Relaxed structures: LaCuIn2

The outermost plane of In on both faces of a (001) film of LaCuIn2 was replaced by Al, Ga or Cd. The film has 12 atoms in its cell. They relaxed, at the in-plane lattice that an earlier step gave it.

A (001) film of LaCuIn2, about 11 Å thick (on the ordered crystal's own axes), relaxed in PBEsol:
12
Lattice="5.9674 0.0073 0 -1.7049 4.169 0 0 0 23.198" pbc="T T F"
In 3.773 1.543 6.578
La 0.758 0.31 7.722
Cu 2.139 3.308 8.084
In 3.611 1.477 9.458
In 0.5 2.638 10.116
Cu 2.12 0.867 11.599
La 3.509 3.868 11.599
In 0.5 2.638 13.082
In 3.611 1.477 13.74
Cu 2.139 3.308 15.114
La 0.758 0.31 15.476
In 3.773 1.543 16.62

A (001) film of LaCuIn2, about 11 Å thick (on the ordered crystal's own axes), with Al for the outermost In, relaxed in PBEsol:
12
Lattice="5.9674 0.0073 0 -1.7049 4.169 0 0 0 23.0418" pbc="T T F"
Al 3.72 1.521 6.735
La 0.745 0.305 7.609
Cu 2.175 3.323 7.919
In 3.598 1.472 9.404
In 0.529 2.65 10.014
Cu 2.117 0.866 11.521
La 3.541 3.881 11.521
In 0.529 2.65 13.028
In 3.598 1.472 13.638
Cu 2.175 3.323 15.123
La 0.745 0.305 15.433
Al 3.72 1.521 16.307

A (001) film of LaCuIn2, about 11 Å thick (on the ordered crystal's own axes), with Ga for the outermost In, relaxed in PBEsol:
12
Lattice="5.9674 0.0073 0 -1.7049 4.169 0 0 0 23.0418" pbc="T T F"
Ga 3.771 1.542 6.758
La 0.74 0.303 7.569
Cu 2.171 3.321 7.938
In 3.579 1.464 9.411
In 0.516 2.644 10.007
Cu 2.102 0.859 11.521
La 3.538 3.88 11.521
In 0.516 2.644 13.035
In 3.579 1.464 13.631
Cu 2.171 3.321 15.104
La 0.74 0.303 15.473
Ga 3.771 1.542 16.283

A (001) film of LaCuIn2, about 11 Å thick (on the ordered crystal's own axes), with Cd for the outermost In, relaxed in PBEsol:
12
Lattice="5.9674 0.0073 0 -1.7049 4.169 0 0 0 23.0418" pbc="T T F"
Cd 3.82 1.562 6.521
La 0.831 0.34 7.74
Cu 2.134 3.306 8.069
In 3.625 1.482 9.381
In 0.44 2.613 10.064
Cu 2.064 0.844 11.521
La 3.431 3.836 11.521
In 0.44 2.613 12.977
In 3.625 1.482 13.661
Cu 2.134 3.306 14.973
La 0.831 0.34 15.302
Cd 3.82 1.562 16.521
